YCuP2Se6 (P-31c)

This crystal was derived from ScAgP2Se6 (P-31c) by replacing Ag by Cu, then replacing Sc by Y.

We optimised the atoms and lattice with plane-wave r2SCAN+D3(BJ) in VASP, keeping the symmetry. We then ran the hybrid HSE06+D3(BJ) (VASP) on the result. For comparison we relaxed it with rev-vdW-DF2 (VASP).

Computing times, on virtual CPUs of a shared Intel Xeon server
Method | k-points | One run
r2SCAN+D3(BJ) (VASP) | 4×4×2 | not given
r2SCAN+D3(BJ) (GPAW) | 4×4×2 | 16 min on 8 CPUs
rev-vdW-DF2 (VASP) | 4×4×2 | not given
B3LYP (VASP) | 2×2×1 | not given
HSE06+D3(BJ) (VASP) | 2×2×1 | not given
One run is the wall time to compute the 20-atom cell from scratch, at fixed geometry with those k-points, plus any analysis of its bands, orbitals and charges, which differs between methods.

A machine-learned potential finds that this structure, once disturbed, distorts and gains at least 6 meV per atom. The formation energy's elemental references include orthorhombic P.

The crystal is trigonal (P-31c). Its primitive cell in extended XYZ format, in Å:
20
Lattice="6.4615 0 0 -3.2308 5.5959 0 0 0 13.4906" pbc="T T T"
P 0 3.731 8.996
P 3.231 1.865 4.494
P 0 3.731 11.239
P 3.231 1.865 2.251
Y 0 0 3.373
Y 0 0 10.118
Se 5.305 1.972 8.392
Se -2.074 3.624 5.098
Se 2.101 3.608 8.392
Se 1.13 1.988 5.098
Se 2.286 0.015 8.392
Se 0.945 5.581 5.098
Se 4.175 0.015 11.844
Se -0.945 5.581 1.647
Se 1.156 1.972 11.844
Se 2.074 3.624 1.647
Se 4.361 3.608 11.844
Se -1.13 1.988 1.647
Cu 0 3.731 3.373
Cu 3.231 1.865 10.118

Property | r2SCAN+D3(BJ) | HSE06+D3(BJ) | rev-vdW-DF2
Band gap (eV) | 1.05 | 1.80 | 0.75
Formation energy (eV/atom) | −0.640 | n/a | −0.512
Volume per atom (Å³) | 24.39 | n/a | 24.42
Harmonic-mean electron mass (m_e) | 0.747 | n/a | 0.795

In r2SCAN+D3(BJ) the gap is indirect; the valence edge is mainly Cu d and Se p. The hybrid B3LYP in the program VASP disagrees on the band gap, giving 2.28 eV.